Relaxed structures: CoNiSi2

The outermost plane of Co on both faces of a (110) film of CoNiSi2 was replaced by Fe, Cu or Au. The film has 16 atoms in its cell. They relaxed, at the in-plane lattice that an earlier step gave it.

A (110) film of CoNiSi2, about 9 Å thick ({110} on the underlying tetragonal axes), relaxed in PBE:
16
Lattice="4.4155 0 0 0 4.7453 0 0 0 19.5578" pbc="T T F"
Ni 3.787 1.591 6.429
Si 3.795 3.971 6.43
Si 1.582 0.752 6.523
Co 1.586 3.128 6.679
Si 3.787 0.765 8.58
Co 3.811 3.172 8.633
Si 1.575 4.006 8.743
Ni 1.583 1.597 8.803
Ni 3.464 1.597 10.755
Si 3.473 4.006 10.814
Co 1.236 3.172 10.925
Si 1.26 0.765 10.978
Co 3.462 3.128 12.879
Si 3.465 0.752 13.035
Ni 1.26 1.591 13.129
Si 1.252 3.971 13.128

A (110) film of CoNiSi2, about 9 Å thick ({110} on the underlying tetragonal axes), with Fe for the outermost Co, spin-polarized, relaxed in PBE:
16
Lattice="4.4155 0 0 0 4.7453 0 0 0 19.6995" pbc="T T F"
Ni 3.84 1.601 6.491
Si 3.856 3.977 6.496
Si 1.634 0.715 6.578
Fe 1.649 3.079 6.724
Si 3.807 0.783 8.656
Co 3.822 3.188 8.714
Si 1.587 4.023 8.811
Ni 1.603 1.614 8.86
Ni 3.445 1.614 10.839
Si 3.461 4.023 10.888
Si 1.241 0.783 11.043
Co 1.226 3.188 10.986
Fe 3.399 3.079 12.975
Si 3.413 0.715 13.121
Ni 1.207 1.601 13.209
Si 1.191 3.977 13.203

A (110) film of CoNiSi2, about 9 Å thick ({110} on the underlying tetragonal axes), with Cu for the outermost Co, relaxed in PBE:
16
Lattice="4.4155 0 0 0 4.7453 0 0 0 19.6995" pbc="T T F"
Cu 1.415 3.052 6.319
Si 1.415 0.717 6.408
Ni 3.623 1.629 6.615
Si 3.623 3.986 6.608
Ni 1.416 1.614 8.619
Si 1.416 4.016 8.712
Si 3.624 0.782 8.779
Co 3.624 3.186 8.865
Co 1.424 3.186 10.834
Si 1.424 0.782 10.921
Si 3.631 4.016 10.987
Ni 3.632 1.614 11.081
Ni 1.424 1.629 13.085
Si 1.424 3.986 13.091
Si 3.632 0.717 13.292
Cu 3.632 3.052 13.38

A (110) film of CoNiSi2, about 9 Å thick ({110} on the underlying tetragonal axes), with Au for the outermost Co, relaxed in PBE:
16
Lattice="4.4155 0 0 0 4.7453 0 0 0 19.6995" pbc="T T F"
Au 1.42 3.096 5.847
Si 1.42 0.75 6.322
Ni 3.627 1.598 6.636
Si 3.627 3.985 6.618
Ni 1.42 1.593 8.569
Si 1.42 4.005 8.749
Si 3.627 0.782 8.783
Co 3.627 3.173 8.843
Si 1.42 0.782 10.917
Co 1.42 3.173 10.856
Si 3.628 4.005 10.951
Ni 3.628 1.593 11.131
Ni 1.42 1.598 13.064
Si 1.42 3.985 13.082
Si 3.628 0.75 13.378
Au 3.628 3.096 13.853
